Relaxed structures: Cd4Hg2Se3Te3

One point defect at a time was put into Cd4Hg2Se3Te3: Cd vacancy (next to 1 Se and 3 Te); Hg vacancy (site 2 of 2). The perfect cell has 24 atoms. Its lattice was held, and the atoms relaxed.

Cd4Hg2Se3Te3 (Pm), relaxed in r2SCAN:
{"group": "Pm", "cell": {"a": 7.772, "b": 4.5, "c": 10.999, "beta": 90.05}, "sites": [["Cd", "1a", 0.6675, 0, 0.3333], ["Cd", "1a", 0.997, 0, 0.0108], ["Cd", "1b", 0.1676, 0.5, 0.3183], ["Cd", "1b", 0.8174, 0.5, 0.6553], ["Hg", "1a", 0.3411, 0, 0.6659], ["Hg", "1b", 0.5062, 0.5, 0.0167], ["Se", "1a", 0.6665, 0, 0.5769], ["Se", "1a", 0.9977, 0, 0.252], ["Se", "1b", 0.5046, 0.5, 0.2602], ["Te", "1a", 0.336, 0, 0.9226], ["Te", "1b", 0.1641, 0.5, 0.5752], ["Te", "1b", 0.8344, 0.5, 0.9129]]}

Cd4Hg2Se3Te3 (Pm), relaxed in PBEsol:
{"group": "Pm", "cell": {"a": 7.712, "b": 4.451, "c": 10.911, "beta": 90.02}, "sites": [["Cd", "1a", 0.1672, 0, 0.6814], ["Cd", "1a", 0.8182, 0, 0.3443], ["Cd", "1b", 0.6676, 0.5, 0.6668], ["Cd", "1b", 0.9976, 0.5, 0.9892], ["Hg", "1a", 0.5058, 0, 0.9828], ["Hg", "1b", 0.3423, 0.5, 0.3347], ["Se", "1a", 0.5039, 0, 0.7399], ["Se", "1b", 0.6666, 0.5, 0.423], ["Se", "1b", 0.9974, 0.5, 0.7481], ["Te", "1a", 0.164, 0, 0.4247], ["Te", "1a", 0.8339, 0, 0.0871], ["Te", "1b", 0.3357, 0.5, 0.0781]]}

A neutral Cd vacancy (next to 1 Se and 3 Te) in Cd4Hg2Se3Te3 (Pm), 24-atom cell, relaxed in r2SCAN:
23
Lattice="0 -9.0008 0 7.772 -4.5004 -0.0037 -0.0052 4.5004 10.9991" pbc="T T T"
Te 5.148 -9.001 0.841
Te 5.384 -4.5 0.773
Te 1.159 -6.957 0.872
Te 1.159 -2.044 0.872
Hg 5.085 -4.5 3.554
Hg 5.122 -9.001 3.669
Cd 1.417 -6.743 3.687
Cd 1.417 -2.258 3.687
Se 2.592 -4.5 4.618
Se 2.581 0 4.644
Te 6.489 -6.73 4.678
Te 6.489 -2.271 4.678
Cd 2.506 -4.5 7.362
Cd 2.601 0 7.356
Cd 6.534 -6.838 7.556
Cd 6.534 -2.163 7.556
Se 3.874 -6.745 8.173
Se 3.874 -2.256 8.173
Se 0.022 0 8.248
Se 0.049 -4.5 8.382
Hg 3.743 -2.141 10.887
Cd 0.116 0 10.922
Hg 3.743 2.141 10.887

A neutral Cd vacancy (next to 1 Se and 3 Te) in Cd4Hg2Se3Te3 (Pm), 24-atom cell, relaxed in PBEsol:
23
Lattice="0 -8.902 0 7.712 -4.451 0.0017 0.0024 4.451 10.9112" pbc="T T T"
Te 5.119 -8.902 0.846
Te 1.134 -6.925 0.843
Te 5.377 -4.451 0.768
Te 1.134 -1.977 0.843
Hg 5.048 -4.451 3.531
Cd 1.398 -6.671 3.632
Cd 1.398 -2.231 3.632
Hg 5.073 -8.902 3.651
Te 6.445 -6.657 4.648
Se 2.57 -4.451 4.569
Te 6.445 -2.245 4.648
Se 2.557 0 4.605
Cd 2.483 -4.451 7.297
Cd 2.583 0 7.3
Cd 6.491 -6.769 7.498
Cd 6.491 -2.133 7.498
Se 3.851 -6.669 8.116
Se 3.851 -2.233 8.116
Se 0.026 0 8.189
Se 0.057 -4.451 8.365
Hg 3.731 -2.118 10.813
Cd 0.138 0 10.848
Hg 3.731 2.118 10.813

A neutral Hg vacancy (site 2 of 2) in Cd4Hg2Se3Te3 (Pm), 24-atom cell, relaxed in r2SCAN:
23
Lattice="0 -9.0008 0 7.772 -4.5004 -0.0037 -0.0052 4.5004 10.9991" pbc="T T T"
Te 5.136 -4.5 0.911
Te 1.334 -6.732 0.953
Te 1.334 -2.269 0.953
Te 5.192 -9.001 1.186
Cd 1.374 -6.823 3.87
Hg 5.275 -4.5 3.851
Cd 1.374 -2.178 3.87
Te 6.388 -6.987 4.53
Te 6.388 -2.014 4.53
Se 2.6 -4.5 4.623
Se 2.652 0 4.649
Cd 2.568 -4.5 7.3
Cd 2.515 0 7.285
Cd 6.456 -6.77 7.351
Cd 6.456 -2.231 7.351
Se 3.844 -6.755 8.147
Se 3.844 -2.246 8.147
Se 0 -4.5 8.224
Se 7.715 -4.5 8.195
Hg 3.97 -6.598 10.799
Hg 3.97 -2.403 10.799
Cd 0.012 -4.5 10.889
Cd 7.691 -4.5 10.85

A neutral Hg vacancy (site 2 of 2) in Cd4Hg2Se3Te3 (Pm), 24-atom cell, relaxed in PBEsol:
23
Lattice="0 -8.902 0 7.712 -4.451 0.0017 0.0024 4.451 10.9112" pbc="T T T"
Te 5.111 -4.451 0.916
Te 1.327 -6.653 0.955
Te 1.327 -2.249 0.955
Te 5.167 -8.902 1.226
Cd 1.342 -6.756 3.849
Hg 5.223 -4.451 3.813
Cd 1.342 -2.146 3.849
Te 6.317 -6.944 4.47
Te 6.317 -1.958 4.47
Se 2.581 -4.451 4.583
Se 2.664 0 4.596
Cd 2.562 -4.451 7.242
Cd 2.509 0 7.22
Cd 6.412 -6.698 7.274
Cd 6.412 -2.204 7.274
Se 3.831 -6.68 8.1
Se 7.664 -4.451 8.123
Se 3.831 -2.222 8.1
Se 0.01 -4.451 8.151
Hg 3.945 -6.527 10.74
Hg 3.945 -2.375 10.74
Cd 0.031 -4.451 10.799
Cd 7.631 -4.451 10.764
